KZnCl3 (Cmc21)

This crystal was modelled from LiZnCl3 (Cmc21) by replacing Li by K.

Method
We optimised the atoms and lattice with plane-wave rVV10 in our DFT code, keeping the symmetry. We then ran the hybrid HSE06+D3(BJ) (VASP) and the hybrid RS-DDH (our DFT code) on the result.

Computing times, on virtual CPUs of a shared AMD EPYC server
Method | k-points | One run
rVV10 (our DFT code) | 7×4×7 | 95 s on 1 CPU
RS-DDH (our DFT code) | 4×2×4 | 65 s on 2 CPUs
HSE06+D3(BJ) (VASP) | 4×3×4 | not given
One run is the wall time to compute the 10-atom cell from scratch, at fixed geometry with those k-points, plus any analysis of its bands, orbitals and charges, which differs between methods. One run of RS-DDH (our DFT code) leaves out the run for its permittivity. Semilocal runs correct the energies, forces and stresses of HSE06+D3(BJ) (VASP) for a coarse k-mesh, and a single run's time leaves them out.

A machine-learned potential finds that this structure, once disturbed, distorts and gains at least 22 meV per atom. RS-DDH is a range-separated dielectric-dependent hybrid on PBE, with a quarter of exact exchange within the Thomas-Fermi range and a share 1/ε∞ beyond it. By the cell's electronic permittivity in r2SCAN, 1/ε∞ is 40.0%. The HSE06+D3(BJ) k-mesh is coarse, which can put its gap about 0.05 eV off. The geometry comes from the rVV10 functional, which tends to make lattice constants too large, by up to about 3%.

Structure
data_KZnCl3
_symmetry_space_group_name_H-M 'Cmc21'
_symmetry_Int_Tables_number 36
_cell_length_a 3.963
_cell_length_b 20.377
_cell_length_c 7.191
_cell_angle_alpha 90
_cell_angle_beta 90
_cell_angle_gamma 90
loop_
_atom_site_label
_atom_site_fract_x
_atom_site_fract_y
_atom_site_fract_z
K1 0 0.1634 0.0213
Cl1 0 0.0519 0.3403
Cl2 0 0.7036 0.3291
Cl3 0 0.4051 0.2731
Zn1 0 0.6007 0.4628

Properties
Property | Method and value
Band gap (eV) | rVV10 gives 3.64, HSE06+D3(BJ) gives 5.43, RS-DDH gives 7.33
Formation energy (eV/atom) | rVV10 gives −1.631
Volume per atom (Å³) | rVV10 gives 29.04
Harmonic-mean electron mass (m_e) | rVV10 gives 0.463
Highest TO phonon at Γ (cm⁻¹) | rVV10 gives 317

In rVV10 the gap is direct; the valence edge is mainly Cl p; the conduction edge is mainly Zn s and K s. r2SCAN+D3(BJ) in our DFT code has no result, as its relaxation didn't settle in 14 steps. The hybrid HSE06+D3(BJ) in our DFT code has no result, as it relaxes the crystal to another structure.

Stability
At 0 K, rVV10 finds it unstable against strain.